Crystal record: HfMoSeTe3 (P-6m2)

HfMoSeTe3 was derived from WMoSeTe3 (P-6m2) by replacing W by Nb, then replacing Nb by Hf.

How was it computed?
The geometry is from r2SCAN+rVV10 (VASP, 450 eV cutoff) under symmetry constraints. Single-point runs followed with the hybrid HSE06 (VASP) and MS-PBEl (VASP). Values from rev-vdW-DF2 (VASP) follow a separate relaxation.

Computing times, on virtual CPUs of a shared Intel Xeon server
Method | k-points | One run
r2SCAN+rVV10 (VASP) | 10×10×1 | 8.2 min on 8 CPUs
rev-vdW-DF2 (VASP) | 10×10×1 | 4.6 min on 12 CPUs
LAK (VASP) | 10×10×1 | 42 min on 1 CPU
MS-PBEl (VASP) | 10×10×1 | 11 min on 1 CPU
HSE06 (VASP) | 10×10×1 | 17 min on 16 CPUs
HSEsol (VASP) | 10×10×1 | 17 min on 16 CPUs
One run is the wall time to compute the 12-atom cell from scratch, at fixed geometry with those k-points, plus any analysis of its bands, orbitals and charges, which differs between methods. HSE06 (VASP) takes its exact exchange from every second k-point along each axis. HSEsol (VASP) takes its exact exchange from every second k-point along each axis.

HSE06 tends to make a metal's bands too wide and its moments too large, so a GGA is often nearer to measurement. MS-PBEl is a meta-GGA “made simple”, meant for molecules on metals. The density of states is a broadened average over interpolated bands, and can be 20% or more from the value at the Fermi level itself.

Where are the atoms?
data_HfMoSeTe3
_symmetry_space_group_name_H-M 'P-6m2'
_symmetry_Int_Tables_number 187
_cell_length_a 3.659
_cell_length_b 3.659
_cell_length_c 27.691
_cell_angle_alpha 90
_cell_angle_beta 90
_cell_angle_gamma 120
loop_
_atom_site_label
_atom_site_fract_x
_atom_site_fract_y
_atom_site_fract_z
Se1 0 0 0.06
Mo1 0 0 0.2434
Te1 0.6667 0.3333 0.1799
Te2 0.6667 0.3333 0.3067
Te3 0 0 0.4312
Hf1 0.6667 0.3333 0
Hf2 0.6667 0.3333 0.5

What does the calculation predict?
Property | r2SCAN+rVV10 | HSE06 | rev-vdW-DF2 | MS-PBEl
Formation energy (eV/atom) | −0.662 | n/a | −0.565 | n/a
Volume per atom (Å³) | 26.76 | n/a | 26.09 | n/a
Density of states within 0.4 eV of E_F (states/eV per atom) | 0.31 | 0.21 | 0.40 | 0.36

It has no band gap in r2SCAN+rVV10, and the states at the Fermi level are mainly Hf d and Te p. It has none in HSE06 or HSEsol either.